Relaxed structures: CdHgZnSe3

In CdHgZnSe3, every Se atom was replaced by S or Te. Each began in the structure of CdHgZnSe3, and the atoms and the lattice relaxed within its symmetry.

CdHgZnS3 (Imm2), held on the lattice of CdHgZnSe3, relaxed in PBEsol (VASP):
{"group": "Imm2", "cell": {"a": 4.193, "b": 4.199, "c": 18.001}, "sites": [["Cd", "2b", 0, 0.5, 0.3278], ["Hg", "2b", 0, 0.5, 0.0052], ["S", "2a", 0, 0, 0.095], ["S", "2a", 0, 0, 0.4152], ["S", "2a", 0, 0, 0.7395], ["Zn", "2b", 0, 0.5, 0.6672]]}
